Computed properties of Lu2Ni2O7 (Fd-3m)

This crystal was derived from Y2Ni2O7 (Fd-3m) by replacing Y by Lu.

Method
Structure relaxed by HSE06 in our DFT code. Relaxed separately: r2SCAN (our DFT code), LDA+U (VASP; U = 5.3 eV on Ni d) and the machine-learned potential PET-OMAD-S.

Computing times, on virtual CPUs of a shared AMD EPYC server
Method | k-points | One run
HSE06 (our DFT code) | 4×4×4 | 61 s on 4 CPUs
r2SCAN (our DFT code) | 4×4×4 | 32 s on 1 CPU
LDA+U (VASP) | 4×4×4 | not given
mBJ (VASP) | 4×4×4 | not given
HISS (our DFT code) | 3×3×3 | 62 s on 2 CPUs
PET-OMAD-S | n/a | under 1 s on 1 CPU
PBEsol+DMFT (w2dynamics) | 6×6×6 | not given
One run is the wall time to compute the 22-atom cell from scratch, at fixed geometry with those k-points, plus any analysis of its bands, orbitals and charges, which differs between methods. Semilocal runs correct the energies, forces and stresses of HISS (our DFT code) for a coarse k-mesh, and a single run's time leaves them out. DMFT's k-points and times are for primitive cells, which can have fewer atoms, and one run covers its bands and all the iterations of its loop.

The properties listed below are for a state with no moment on Ni.

Structure
The crystal is cubic, Fd-3m (No. 227, origin choice 1), with a = 9.675 Å. Its sites are O 8a (0, 0, 0), 48f (0, 0, 0.296); Ni 16d (0.125, 0.125, 0.625); Lu 16c (0.125, 0.125, 0.125). Lu has 8 O at 2.09 to 2.38 Å; Ni has 6 O at 1.87 Å.

Properties
Property | HSE06 | r2SCAN | LDA+U | PET-OMAD-S
Band gap (eV) | 1.92 | 0.78 | 0.45 | n/a
Formation energy (eV/atom) | −2.080 | −2.294 | n/a | n/a
Volume per atom (Å³) | 10.29 | 10.34 | 9.83 | 10.20
Bulk modulus (GPa) | 223 | 219 | n/a | 262
Harmonic-mean electron mass (m_e) | n/a | 0.841 | n/a | n/a
Harmonic-mean hole mass (m_e) | n/a | 1.46 | n/a | n/a
Shear modulus (GPa) | 133 | 125 | n/a | 103
Debye temperature from elasticity (K) | 601 | 584 | n/a | 532
Highest TO phonon at Γ (cm⁻¹) | n/a | n/a | n/a | 627

The hybrid HISS in our DFT code disagrees on the harmonic-mean hole mass, giving 0.69 m_e. Dynamical mean-field theory (PBEsol+DMFT in w2dynamics; U = 8.9 eV and J = 0.93 eV on Ni d; a static U of 8 eV on O p; no 4f states) describes the paramagnet at 600 K. Such results depend on U and J, and a gap is typically 0.6 eV off. The paramagnet is an insulator, whose states are 52% Ni d just below the gap and 55% just above. It has a gap of about 1.1 eV and no large unscreened d moment.

Stability
At 0 K, PBEsol in our DFT code finds no imaginary vibration at the zone centre.